Trigonal LiCoSi2O6 from first principles

LiCoSi2O6 was built from LiIrPb2O6 (R3) by replacing Pb by Si, then replacing Ir by Co.

Method
The geometry is from HSE06 (our DFT code, 420 eV cutoff) under symmetry constraints. Single-point runs followed with G0W0@HSE06 (VASP). Values from r2SCAN (our DFT code) follow a separate relaxation.

Computing times, on virtual CPUs of a shared AMD EPYC server
Method | k-points | One run
HSE06 (our DFT code) | 8×8×8 | 59 s on 4 CPUs
HSE06 (VASP) | 3×3×3 | not given
r2SCAN (our DFT code) | 8×8×8 | 59 s on 1 CPU
r2SCAN (our DFT code, second run) | 8×8×8 | 35 s on 1 CPU
G0W0@HSE06 (VASP) | 4×4×4 | not given
RPA@r2SCAN (VASP) | n/a | not given
G0W0+BSE (VASP) | 8×8×8 | not given
One run is the wall time to compute the 10-atom cell from scratch, at fixed geometry with those k-points, plus any analysis of its bands, orbitals and charges, which differs between methods. Semilocal runs correct the energies, forces and stresses of HSE06 (VASP) for a coarse k-mesh, and a single run's time leaves them out. The time of a method with +BSE in its name includes its semilocal bands and screening, but not the run whose gap it borrows. The RPA's time for a cell covers about twenty starts of its program, on the primitive cell and several k-meshes, which count as one run.

The G0W0@HSE06 gap is rough, as its basis and k-mesh aren't fully converged. The properties listed below are for a state with no moment on Co.

Structure
data_LiCoSi2O6
_symmetry_space_group_name_H-M 'R3'
_symmetry_Int_Tables_number 146
_cell_length_a 4.666
_cell_length_b 4.666
_cell_length_c 12.469
_cell_angle_alpha 90
_cell_angle_beta 90
_cell_angle_gamma 120
loop_
_atom_site_label
_atom_site_fract_x
_atom_site_fract_y
_atom_site_fract_z
Li1 0 0 0.0015
O1 0.2845 0.3479 0.2874
O2 0.3262 0.0339 0.1248
Co1 0 0 0.5237
Si1 0 0 0.2128
Si2 0 0 0.722

Li has 6 O at 1.91 to 2.11 Å; Co has 6 O at 1.84 to 1.91 Å; Si has 6 O at 1.73 to 1.88 Å.

Properties
Property | HSE06 | G0W0@HSE06 | r2SCAN
Band gap (eV) | 5.02 | 5.73 | 2.62
Formation energy (eV/atom) | −2.273 | n/a | −2.345
Volume per atom (Å³) | 7.84 | n/a | 7.88
Harmonic-mean electron mass (m_e) | 3.210 | n/a | 3.309

In HSE06 the gap is nearly direct; the valence edge is mainly O p and Co d. PBEsol+DMFT in the program w2dynamics has no result, as its Monte Carlo chains stayed in different states. Excitons were added by the Bethe-Salpeter equation (G0W0+BSE, in VASP), on r2SCAN bands moved rigidly to the gap of G0W0@HSE06. In tests, such excitons' binding energies lay 10 to 90% above those of published calculations. The ions are held still. In a polar crystal their screening weakens the real binding, at times severalfold if it is well under 1 eV. Too narrow a borrowed gap puts the excitons too low by as much, and an index too high. In G0W0+BSE, the lowest direct exciton's binding energy is 3.51 eV and the lowest bright exciton's energy is 5.15 eV. The binding energy counts from the smallest direct gap, and that exciton is dark or weak.

Stability
At 0 K, the machine-learned potential CHGNet 0.3.0 finds no imaginary vibration in a supercell of 80 atoms. The RPA's numerical error is about 5 meV per atom in a crystal with a clear gap and 15 in one without, or at times three times that, so it doesn't resolve smaller differences. Its formation energies count from magnetic elements whose own energies can be 0.1 to 0.2 eV per atom off. In RPA@r2SCAN (VASP), at the HSE06 geometry, this crystal's formation energy from the elements is −2.344 eV/atom.